Relaxed structures: HgZnTe2

The amount of In in HgZnTe2 was varied, by putting it in place of one Hg atom (site 2 of 2) in cells of 32 and 16 atoms. In each cell the atoms and the lattice relaxed.

HgZnTe2 (R3m), relaxed in PBEsol (VASP):
{"group": "R3m", "cell": {"a": 4.448, "c": 43.74}, "sites": [["Hg", "3a", 0, 0, 0.1267], ["Hg", "3a", 0, 0, 0.3716], ["Te", "3a", 0, 0, 0.063], ["Te", "3a", 0, 0, 0.3076], ["Te", "3a", 0, 0, 0.5625], ["Te", "3a", 0, 0, 0.8178], ["Zn", "3a", 0, 0, 0.6229], ["Zn", "3a", 0, 0, 0.8778]]}

HgZnTe2 (R3m), relaxed in TPSS (VASP):
{"group": "R3m", "cell": {"a": 4.512, "c": 44.404}, "sites": [["Hg", "3a", 0, 0, 0.1268], ["Hg", "3a", 0, 0, 0.3715], ["Te", "3a", 0, 0, 0.063], ["Te", "3a", 0, 0, 0.3075], ["Te", "3a", 0, 0, 0.5626], ["Te", "3a", 0, 0, 0.818], ["Zn", "3a", 0, 0, 0.6227], ["Zn", "3a", 0, 0, 0.8778]]}

HgZnTe2 (R3m), relaxed in optB88-vdW (CP2K):
{"group": "R3m", "cell": {"a": 4.562, "c": 44.953}, "sites": [["Hg", "3a", 0, 0, 0.1265], ["Hg", "3a", 0, 0, 0.3711], ["Te", "3a", 0, 0, 0.0628], ["Te", "3a", 0, 0, 0.3072], ["Te", "3a", 0, 0, 0.5629], ["Te", "3a", 0, 0, 0.8182], ["Zn", "3a", 0, 0, 0.6233], ["Zn", "3a", 0, 0, 0.8781]]}

In substituting for Hg (site 2 of 2) in HgZnTe2 (R3m), 12.5% In, relaxed in PBEsol (VASP):
{"group": "R3m", "cell": {"a": 8.892, "c": 44.154}, "sites": [["Hg", "3a", 0, 0, 0.8705], ["Hg", "9b", 0.0017, 0.5008, 0.871], ["Hg", "9b", 0.1699, 0.3397, 0.9586], ["In", "3a", 0, 0, 0.6278], ["Te", "3a", 0, 0, 0.0628], ["Te", "3a", 0, 0, 0.3189], ["Te", "3a", 0, 0, 0.5636], ["Te", "3a", 0, 0, 0.8072], ["Te", "9b", 0.0001, 0.5001, 0.063], ["Te", "9b", 0.0011, 0.5005, 0.5626], ["Te", "9b", 0.1668, 0.3337, 0.1408], ["Te", "9b", 0.1692, 0.3383, 0.6519], ["Zn", "3a", 0, 0, 0.1228], ["Zn", "3a", 0, 0, 0.3785], ["Zn", "9b", 0.0003, 0.5002, 0.1229], ["Zn", "9b", 0.001, 0.5005, 0.3786]]}

In substituting for Hg (site 2 of 2) in HgZnTe2 (R3m), 12.5% In, relaxed in TPSS (VASP):
{"group": "R3m", "cell": {"a": 9.017, "c": 44.833}, "sites": [["Hg", "3a", 0, 0, 0.1295], ["Hg", "9b", 0.0067, 0.5034, 0.3748], ["Hg", "9b", 0.167, 0.3341, 0.4625], ["In", "3a", 0, 0, 0.3718], ["Te", "3a", 0, 0, 0.1929], ["Te", "3a", 0, 0, 0.4358], ["Te", "3a", 0, 0, 0.6809], ["Te", "3a", 0, 0, 0.9372], ["Te", "9b", 0, 0.5, 0.937], ["Te", "9b", 0.0004, 0.5002, 0.1927], ["Te", "9b", 0.0041, 0.502, 0.6813], ["Te", "9b", 0.1671, 0.3341, 0.7707], ["Zn", "3a", 0, 0, 0.6215], ["Zn", "3a", 0, 0, 0.8774], ["Zn", "9b", 0.1668, 0.3337, 0.2107], ["Zn", "9b", 0.1671, 0.3343, 0.9548]]}

In substituting for Hg (site 2 of 2) in HgZnTe2 (R3m), 12.5% In, relaxed in optB88-vdW (CP2K):
{"group": "R3m", "cell": {"a": 9.107, "c": 45.421}, "sites": [["Hg", "3a", 0, 0, 0.8704], ["Hg", "9b", 0.1671, 0.3341, 0.2039], ["Hg", "9b", 0.1705, 0.341, 0.9585], ["In", "3a", 0, 0, 0.6285], ["Te", "3a", 0, 0, 0.0627], ["Te", "3a", 0, 0, 0.3197], ["Te", "3a", 0, 0, 0.5647], ["Te", "3a", 0, 0, 0.807], ["Te", "9b", 0.0002, 0.5001, 0.5626], ["Te", "9b", 0.1668, 0.3337, 0.3964], ["Te", "9b", 0.1669, 0.3337, 0.1404], ["Te", "9b", 0.1686, 0.3373, 0.6522], ["Zn", "3a", 0, 0, 0.1224], ["Zn", "3a", 0, 0, 0.3791], ["Zn", "9b", 0, 0.5, 0.1226], ["Zn", "9b", 0.0016, 0.5008, 0.3785]]}

In substituting for Hg (site 2 of 2) in HgZnTe2 (R3m), 25% In, relaxed in PBEsol (VASP):
16
Lattice="-4.4515 0 0 2.2258 -3.8551 0 2.2258 -1.285 29.7078" pbc="T T T"
Te 0 -2.57 1.045
Zn -2.226 -1.285 1.816
Te -2.226 -1.285 4.477
Zn 2.226 -3.855 5.236
Te 2.226 -3.855 7.917
In 0 -2.57 9.262
Te 0 -2.57 12.173
Hg -2.226 -1.285 13.352
Te -2.226 -1.285 16.154
Zn 2.226 -3.855 16.955
Te 2.226 -3.855 19.588
Zn 0 -2.57 20.383
Te 0 -2.57 23.005
Hg -2.226 -1.285 24.072
Te -2.226 -1.285 26.865
Hg 2.226 -3.855 27.935

In substituting for Hg (site 2 of 2) in HgZnTe2 (R3m), 25% In, relaxed in TPSS (VASP):
16
Lattice="-4.5156 0 0 2.2578 -3.9106 0 2.2578 -1.3035 30.14" pbc="T T T"
Te 0 -2.607 1.071
Zn -2.258 -1.304 1.855
Te -2.258 -1.304 4.55
Zn 2.258 -3.911 5.317
Te 2.258 -3.911 8.03
In 0 -2.607 9.386
Te 0 -2.607 12.329
Hg -2.258 -1.304 13.546
Te -2.258 -1.304 16.393
Zn 2.258 -3.911 17.207
Te 2.258 -3.911 19.871
Zn 0 -2.607 20.677
Te 0 -2.607 23.331
Hg -2.258 -1.304 24.419
Te -2.258 -1.304 27.257
Hg 2.258 -3.911 28.346
